Relaxed structures: Ag2TeSe4

In Ag2TeSe4, one Te atom in 4 was replaced by V, Nb or Ta. All runs used one cell of 28 atoms, in which the atoms and the lattice relaxed.

Ag2TeSe4 (Pbam), relaxed in r2SCAN:
{"group": "Pbam", "cell": {"a": 6.034, "b": 14.625, "c": 3.979}, "sites": [["Ag", "4g", 0.0657, 0.2732, 0], ["Se", "4g", 0.1424, 0.5519, 0], ["Se", "4h", 0.1466, 0.8227, 0.5], ["Te", "2b", 0, 0, 0.5]]}

Ag2TeSe4 (Pbam), relaxed in PBEsol:
{"group": "Pbam", "cell": {"a": 5.916, "b": 14.374, "c": 3.948}, "sites": [["Ag", "4g", 0.0414, 0.2717, 0], ["Se", "4g", 0.1495, 0.5531, 0], ["Se", "4h", 0.171, 0.8219, 0.5], ["Te", "2b", 0, 0, 0.5]]}

V substituting for Te in Ag2TeSe4 (Pbam), 1 in 4, spin-polarized, relaxed in r2SCAN:
{"group": "C2/m", "cell": {"a": 11.152, "b": 8.02, "c": 15.078, "beta": 90.49}, "sites": [["Ag", "8j", 0.0325, 0.257, 0.2681], ["Ag", "8j", 0.2189, 0.2347, 0.7866], ["Se", "4i", 0.0485, 0, 0.8441], ["Se", "4i", 0.0845, 0.5, 0.8262], ["Se", "4i", 0.1669, 0, 0.3312], ["Se", "4i", 0.1917, 0.5, 0.3189], ["Se", "8j", 0.0721, 0.2488, 0.5561], ["Se", "8j", 0.1636, 0.2314, 0.0492], ["Te", "2b", 0, 0.5, 0], ["Te", "4i", 0.2372, 0, 0.4957], ["V", "2a", 0, 0, 0]]}

V substituting for Te in Ag2TeSe4 (Pbam), 1 in 4, spin-polarized, relaxed in PBEsol:
{"group": "C2/m", "cell": {"a": 10.932, "b": 7.927, "c": 14.798, "beta": 90.8}, "sites": [["Ag", "8j", 0.0223, 0.2548, 0.2692], ["Ag", "8j", 0.2292, 0.2387, 0.787], ["Se", "4i", 0.0597, 0, 0.8457], ["Se", "4i", 0.0888, 0.5, 0.8251], ["Se", "4i", 0.1606, 0, 0.3255], ["Se", "4i", 0.1851, 0.5, 0.3189], ["Se", "8j", 0.0744, 0.2515, 0.5591], ["Se", "8j", 0.1573, 0.2246, 0.0504], ["Te", "2b", 0, 0.5, 0], ["Te", "4i", 0.2421, 0, 0.4975], ["V", "2a", 0, 0, 0]]}

Nb substituting for Te in Ag2TeSe4 (Pbam), 1 in 4, relaxed in r2SCAN:
{"group": "C2/m", "cell": {"a": 12.234, "b": 7.805, "c": 14.373, "beta": 93.3}, "sites": [["Ag", "8j", 0.0228, 0.2502, 0.2615], ["Ag", "8j", 0.2348, 0.2446, 0.7822], ["Nb", "2a", 0, 0, 0], ["Se", "4i", 0.0877, 0, 0.8322], ["Se", "4i", 0.0946, 0.5, 0.823], ["Se", "4i", 0.1604, 0, 0.3187], ["Se", "4i", 0.1659, 0.5, 0.3207], ["Se", "8j", 0.074, 0.2484, 0.5523], ["Se", "8j", 0.1352, 0.2314, 0.0549], ["Te", "2b", 0, 0.5, 0], ["Te", "4i", 0.2437, 0, 0.4992]]}

Nb substituting for Te in Ag2TeSe4 (Pbam), 1 in 4, relaxed in PBEsol:
{"group": "C2/m", "cell": {"a": 11.624, "b": 7.831, "c": 14.322, "beta": 92.21}, "sites": [["Ag", "8j", 0.0115, 0.2515, 0.264], ["Ag", "8j", 0.2418, 0.2424, 0.7798], ["Nb", "2a", 0, 0, 0], ["Se", "4i", 0.09, 0, 0.8356], ["Se", "4i", 0.1016, 0.5, 0.8252], ["Se", "4i", 0.1532, 0, 0.3179], ["Se", "4i", 0.1595, 0.5, 0.3226], ["Se", "8j", 0.0763, 0.249, 0.5557], ["Se", "8j", 0.1421, 0.2314, 0.0542], ["Te", "2b", 0, 0.5, 0], ["Te", "4i", 0.2465, 0, 0.498]]}

Ta substituting for Te in Ag2TeSe4 (Pbam), 1 in 4, relaxed in r2SCAN:
{"group": "C2/m", "cell": {"a": 12.288, "b": 7.799, "c": 14.338, "beta": 93.23}, "sites": [["Ag", "8j", 0.0233, 0.2505, 0.2616], ["Ag", "8j", 0.2342, 0.2452, 0.7821], ["Se", "4i", 0.0873, 0, 0.8331], ["Se", "4i", 0.0946, 0.5, 0.8223], ["Se", "4i", 0.16, 0, 0.3189], ["Se", "4i", 0.1672, 0.5, 0.3199], ["Se", "8j", 0.0736, 0.2485, 0.5523], ["Se", "8j", 0.1343, 0.2299, 0.055], ["Ta", "2a", 0, 0, 0], ["Te", "2b", 0, 0.5, 0], ["Te", "4i", 0.2425, 0, 0.4991]]}

Ta substituting for Te in Ag2TeSe4 (Pbam), 1 in 4, relaxed in PBEsol:
{"group": "C2/m", "cell": {"a": 11.728, "b": 7.811, "c": 14.264, "beta": 92.25}, "sites": [["Ag", "8j", 0.0116, 0.2511, 0.2641], ["Ag", "8j", 0.2417, 0.2439, 0.7792], ["Se", "4i", 0.0914, 0, 0.8355], ["Se", "4i", 0.1017, 0.5, 0.8243], ["Se", "4i", 0.1525, 0, 0.3182], ["Se", "4i", 0.1593, 0.5, 0.3218], ["Se", "8j", 0.0764, 0.2495, 0.5552], ["Se", "8j", 0.1398, 0.2301, 0.055], ["Ta", "2a", 0, 0, 0], ["Te", "2b", 0, 0.5, 0], ["Te", "4i", 0.2463, 0, 0.4985]]}
